Crystal record: TaZr2MoP4 (Pmm2)

TaZr2MoP4 was derived from TaNb2MoP4 (Pmm2; itself made from MoP by substitution) by replacing Nb by Zr.

Method
We optimised the atoms and lattice with plane-wave r2SCAN in our DFT code, keeping the symmetry. For comparison we relaxed it with PBEsol (our DFT code).

Computing times, on virtual CPUs of a shared AMD EPYC server
Method | k-points | One run
r2SCAN (our DFT code) | 11×11×3 | 58 s on 1 CPU
PBEsol (our DFT code) | 11×11×3 | 47 s on 1 CPU
OFR2 (VASP) | 11×11×3 | not given
r2SCAN+D3(BJ)-ATM (our DFT code) | 11×11×3 | 44 s on 1 CPU
HSE06 (our DFT code) | 9×9×3 | 73 s on 4 CPUs
PBEsol+DMFT (w2dynamics) | 10×10×4 | not given
One run is the wall time to compute the 8-atom cell from scratch, at fixed geometry with those k-points, plus any analysis of its bands, orbitals and charges, which differs between methods. DMFT's k-points and times are for primitive cells, which can have fewer atoms, and one run covers its bands and all the iterations of its loop.

The formation energy's elemental references include orthorhombic P. The resistivity is only the part that phonons cause in a perfect, ordered crystal, by the Boltzmann equation with harmonic phonons and no thermal expansion. In tests, half of 74 compounds measured 1.1 to 2 times r2SCAN's value, or 1.2 to 2.1 times PBEsol's, in part from their defects. A quarter measured more, carbides often several times as much, and a few about a third less than was computed. Spin-orbit coupling is left out, and can matter with Ta: in tests with Ta, W, Re, Ir and Pt, leaving it out put the resistivity 4 to 36% low. With a mean free path under about 3 nm a real metal's resistivity begins to saturate. That is left out, and may be why PBEsol puts titanium's and vanadium's about 25% high. Vanadium's is 60% high in r2SCAN, which makes its coupling too strong. The mean over directions is the inverse of the mean conductivity, and is near a polycrystal's value.

Structure
The crystal is orthorhombic (Pmm2). Its primitive cell in extended XYZ format, in Å:
8
Lattice="3.333 0 0 0 3.3988 0 0 0 11.9371" pbc="T T T"
P 1.667 1.699 10.709
P 1.667 0 8.013
P 1.667 1.699 5.153
P 1.667 0 1.947
Zr 0 0 11.795
Zr 0 1.699 3.106
Mo 0 1.699 8.861
Ta 0 0 6.123

Properties
Property | Method and value
Formation energy (eV/atom) | r2SCAN gives −1.064, PBEsol gives −1.059
Volume per atom (Å³) | r2SCAN gives 16.90, PBEsol gives 16.43
Resistivity from phonons at 300 K (mean over directions), in μΩ cm | PBEsol gives 100.6
Bulk modulus (GPa) | PBEsol gives 175

It has no band gap in r2SCAN. It has none in HSE06 either. Dynamical mean-field theory (PBEsol+DMFT in w2dynamics; U = 3.2 eV and J = 0.53 eV on Mo d; a static U of 2 eV on P p) describes the paramagnet at 600 K. Such results depend on U and J, and some true Mott insulators stay metals. The paramagnet is a Fermi liquid. It has a mass enhancement of 1.0 and no large unscreened d moment.

Stability
At 0 K, r2SCAN finds no imaginary vibration in a supercell of 256 atoms.